Cubic Ti3NiAl2C from first principles

The starting structure is Materials Project mp-505538.

VASP relaxed the atoms and the lattice in PBE, with PBE PAW potentials (C, Al, Ti_pv, Ni_pv), a 520 eV cutoff, Gaussian smearing of 0.1 eV and 4×4×4 k-points along the computed cell's own vectors. The spins are collinear and spin–orbit coupling is left out, so no moment has an orbital part. An atom's moment is the part within a sphere round it, so the atoms' moments needn't add up to the cell's.

Computing times, on virtual CPUs of a shared Intel Xeon server
Method | k-points | Work | Runs | Total CPU time
PBE (VASP) | 4×4×4 | 1 cell of 28 atoms, relaxed | 4 | 3.3 h
A total includes any relaxation, mostly from another method's geometry, and further runs for band edges, spin states, other properties or references, whose cells and meshes can differ.

The PBE formation energy is against the pure elements, each relaxed by the same method, and has no fitted corrections. In a test on known compounds, such values lay typically 0.05 eV per atom from measured enthalpies, and over 0.18 in one case of ten. It doesn't show whether the crystal is stable against other compounds.

The crystal is cubic, Fd-3m (No. 227, origin choice 1), with a = 11.456 Å. These and the sites are of the conventional cell, and the computed one has 28 atoms.

Element | Site | Position | Spin moment in PBE (μB)
C | 16c | 0.1250, 0.1250, 0.1250 | 0.00
Al | 32e | 0.0829, 0.0829, 0.4171 | 0.00
Ti | 48f | 0, 0, 0.1890 | 0.00
Ni | 16d | 0.1250, 0.1250, 0.6250 | 0.00

Property | Method and value
Net spin moment of the 28-atom cell | PBE gives 0.00 μB
Formation energy | PBE gives −0.679 eV/atom
Volume | PBE gives 13.42 Å³ per atom

In PBE the state given has no atom with a moment of 0.1 μB or more, and no gap or one of under 0.1 eV. Its spins started with sizes of 1.5 μB on Ni. The crystal was first relaxed from a start with parallel spins, and two other patterns of signs were then tried at that geometry. Both ended with much the same moments as the first. An order that wasn't tried may lie lower. The relaxation kept the symmetry of the atoms and their starting spins. Any distortions of under 0.02 Å were then averaged out.